Relaxed structures: RbCl

Films of RbCl with (001) faces were cut to different thicknesses. Each has the bulk's composition, and bare surfaces. The in-plane lattice was held at the bulk's, and all atoms relaxed.

The (001) surface of RbCl (Fm-3m), 9.8 Å film, relaxed in PBEsol (VASP):
6
Lattice="4.6273 0 0 0 4.6273 0 0 0 19.5291" pbc="T T F"
Cl 0 0 6.505
Rb 2.314 2.314 6.523
Rb 0 0 9.765
Cl 2.314 2.314 9.765
Cl 0 0 13.025
Rb 2.314 2.314 13.006

The (001) surface of RbCl (Fm-3m), 16.3 Å film, relaxed in PBEsol (VASP):
10
Lattice="4.6273 0 0 0 4.6273 0 0 0 26.0583" pbc="T T F"
Cl 0 0 6.493
Rb 2.314 2.314 6.511
Rb 0 0 9.749
Cl 2.314 2.314 9.749
Cl 0 0 13.029
Rb 2.314 2.314 13.029
Rb 0 0 16.309
Cl 2.314 2.314 16.309
Rb 2.314 2.314 19.547
Cl 0 0 19.565

The (001) surface of RbCl (Fm-3m), 19.6 Å film, relaxed in PBEsol (VASP):
12
Lattice="4.6273 0 0 0 4.6273 0 0 0 29.3228" pbc="T T F"
Cl 0 0 6.488
Rb 2.314 2.314 6.505
Rb 0 0 9.744
Cl 2.314 2.314 9.744
Cl 0 0 13.025
Rb 2.314 2.314 13.023
Rb 0 0 16.3
Cl 2.314 2.314 16.298
Cl 0 0 19.579
Rb 2.314 2.314 19.579
Rb 0 0 22.818
Cl 2.314 2.314 22.835
